Computed properties of TlPbCl2Br (Pmma)

This crystal was derived from CsPbCl2Br (P21/m; itself made from CsPbI2Br by substitution) by replacing Cs by Tl.

Method
The geometry is from PBEsol (VASP, 450 eV cutoff) under symmetry constraints. Single-point runs followed with the hybrid HSE06@PBE (GPAW). Values from the machine-learned potential SevenNet-l3i5 follow a separate relaxation.

Computing times, on virtual CPUs of a shared server
Method | k-points | One run
PBEsol (VASP) | 6×2×4 | not given
GLLB-SC (GPAW) | 6×2×4 | 2 min on 4 CPUs
HSE06@PBE (GPAW) | 3×1×2 | 94 s on 2 CPUs
SevenNet-l3i5 | n/a | under 1 s on 1 CPU
One run is the wall time to compute the 10-atom cell from scratch, at fixed geometry with those k-points, plus any analysis of its bands, orbitals and charges, which differs between methods.

A machine-learned potential finds that this structure, once disturbed, distorts and gains at least 40 meV per atom. The HSE06@PBE k-mesh misses a band edge, which was reached by a step of 0.08 eV along the PBEsol bands. Spin-orbit coupling is left out of the properties listed below, though the crystal holds Pb and Tl. The formation energy's elemental references include the Br2 molecule.

Properties
Property | PBEsol | HSE06@PBE | SevenNet-l3i5
Band gap (eV) | 1.95 | 2.68 | n/a
Formation energy (eV/atom) | −0.979 | n/a | −1.028
Volume per atom (Å³) | 35.49 | n/a | 38.83
Harmonic-mean electron mass (m_e) | 0.453 | n/a | n/a

In PBEsol the gap is nearly direct; the valence edge is mainly Br p, Pb s and Cl p; the conduction edge is mainly Pb p and Tl p. GLLB-SC in the program GPAW disagrees on the band gap, giving 3.90 eV.

Stability
At 0 K, PBEsol finds it unstable, with imaginary vibration at the zone centre (down to 40i cm⁻¹).

Structure
The crystal is orthorhombic (Pmma). Its primitive cell in fractional coordinates:
a, b, c = 4.111, 14.702, 5.873 Å; α, β, γ = 90°, 90°, 90°
Cl 0 0.8632 0.0324
Cl 0 0.3632 0.9676
Cl 0 0.1368 0.9676
Cl 0 0.6368 0.0324
Br 0.5 0 0.5
Br 0.5 0.5 0.5
Tl 0.5 0.75 0.3176
Tl 0.5 0.25 0.6824
Pb 0.5 0 0
Pb 0.5 0.5 0